Relaxed structures: MgZn3Te4

In MgZn3Te4, every Mg atom was replaced by Be or Ca. Each began in the structure of MgZn3Te4, and the atoms and the lattice relaxed within its symmetry.

MgZn3Te4 (P-4m2), relaxed in r2SCAN (our DFT code):
{"group": "P-4m2", "cell": {"a": 4.375, "c": 12.466}, "sites": [["Mg", "1c", 0.5, 0.5, 0.5], ["Te", "2g", 0, 0.5, 0.3632], ["Te", "2g", 0, 0.5, 0.8791], ["Zn", "1b", 0.5, 0.5, 0], ["Zn", "2e", 0, 0, 0.2419]]}

MgZn3Te4 (P-4m2), relaxed in MS-B86bl (VASP):
{"group": "P-4m2", "cell": {"a": 4.413, "c": 12.484}, "sites": [["Mg", "1c", 0.5, 0.5, 0.5], ["Te", "2g", 0, 0.5, 0.3631], ["Te", "2g", 0, 0.5, 0.8784], ["Zn", "1b", 0.5, 0.5, 0], ["Zn", "2e", 0, 0, 0.2438]]}

BeZn3Te4 (P-4m2), relaxed in MS-B86bl (VASP):
{"group": "P-4m2", "cell": {"a": 4.225, "c": 12.155}, "sites": [["Be", "1c", 0.5, 0.5, 0.5], ["Te", "2g", 0, 0.5, 0.3893], ["Te", "2g", 0, 0.5, 0.8705], ["Zn", "1b", 0.5, 0.5, 0], ["Zn", "2e", 0, 0, 0.2589]]}

CaZn3Te4 (P-4m2), unstable to distortion according to a learned potential, relaxed in PBEsol (our DFT code):
{"group": "P-4m2", "cell": {"a": 4.375, "c": 13.006}, "sites": [["Ca", "1c", 0.5, 0.5, 0.5], ["Te", "2g", 0, 0.5, 0.3419], ["Te", "2g", 0, 0.5, 0.8862], ["Zn", "1b", 0.5, 0.5, 0], ["Zn", "2e", 0, 0, 0.2276]]}

CaZn3Te4 (P-4m2), unstable to distortion according to a learned potential, relaxed in MS-B86bl (VASP):
{"group": "P-4m2", "cell": {"a": 4.439, "c": 13.208}, "sites": [["Ca", "1c", 0.5, 0.5, 0.5], ["Te", "2g", 0, 0.5, 0.3412], ["Te", "2g", 0, 0.5, 0.8859], ["Zn", "1b", 0.5, 0.5, 0], ["Zn", "2e", 0, 0, 0.2288]]}
